Trigonal Mg2PbHg4Se7 from first principles

Mg2PbHg4Se7 was modelled from Mg2CdHg4Te7 (R3m; itself made from HgTe by substitution) by replacing Cd by Pb, then replacing Te by Se.

VASP relaxed the cell in HSE06, with PBE PAW potentials (Mg, Se, Hg, Pb_d), a 450 eV cutoff, Gaussian smearing of 0.02 eV, 25% exact exchange screened at 0.2 1/Å, and energies, forces and stresses corrected to twice the k-points along each axis by r2SCAN's change. A copy was also relaxed with r2SCAN (VASP) and the machine-learned potential PET-OMat-S.

Computing times, on virtual CPUs of a shared Intel Xeon server
Method | k-points | One run
HSE06 (VASP) | 3×3×3 | 10 min on 16 CPUs
r2SCAN (VASP) | 7×7×7 | 4.1 min on 12 CPUs
TASK (VASP) | 7×7×7 | 26 min on 4 CPUs
PET-OMat-S | n/a | under 1 s on 1 CPU
One run is the wall time to compute the 14-atom cell from scratch, at fixed geometry with those k-points, plus any analysis of its bands, orbitals and charges, which differs between methods. Semilocal runs correct the energies, forces and stresses of HSE06 (VASP) for a coarse k-mesh, and a single run's time leaves them out.

A machine-learned potential finds that this structure, once disturbed, distorts and gains at least 20 meV per atom. Spin-orbit coupling is left out of the properties listed below, though the crystal holds Hg and Pb. The HSE06 k-mesh is coarse, which can put its gap about 0.1 eV off.

Property | Method and value
Band gap (eV) | HSE06 gives 0.69, r2SCAN gives 0.21
Formation energy (eV/atom) | HSE06 gives −0.620, r2SCAN gives −0.600, PET-OMat-S gives −0.506
Volume per atom (Å³) | HSE06 gives 29.86, r2SCAN gives 29.89, PET-OMat-S gives 30.90

mBJ in the program VASP has no result, as it failed a test of convergence.

At 0 K, PET-OMat-S finds a vibration that is very soft or unstable.

data_Mg2PbHg4Se7
_symmetry_space_group_name_H-M 'R3m'
_symmetry_Int_Tables_number 160
_cell_length_a 4.346
_cell_length_b 4.346
_cell_length_c 76.684
_cell_angle_alpha 90
_cell_angle_beta 90
_cell_angle_gamma 120
loop_
_atom_site_label
_atom_site_fract_x
_atom_site_fract_y
_atom_site_fract_z
Mg1 0 0 0.9957
Mg2 0 0 0.1459
Pb1 0 0 0.7134
Se1 0 0 0.9618
Se2 0 0 0.2486
Se3 0 0 0.5352
Se4 0 0 0.8215
Se5 0 0 0.1118
Se6 0 0 0.3986
Se7 0 0 0.6724
Hg1 0 0 0.2838
Hg2 0 0 0.5705
Hg3 0 0 0.8569
Hg4 0 0 0.434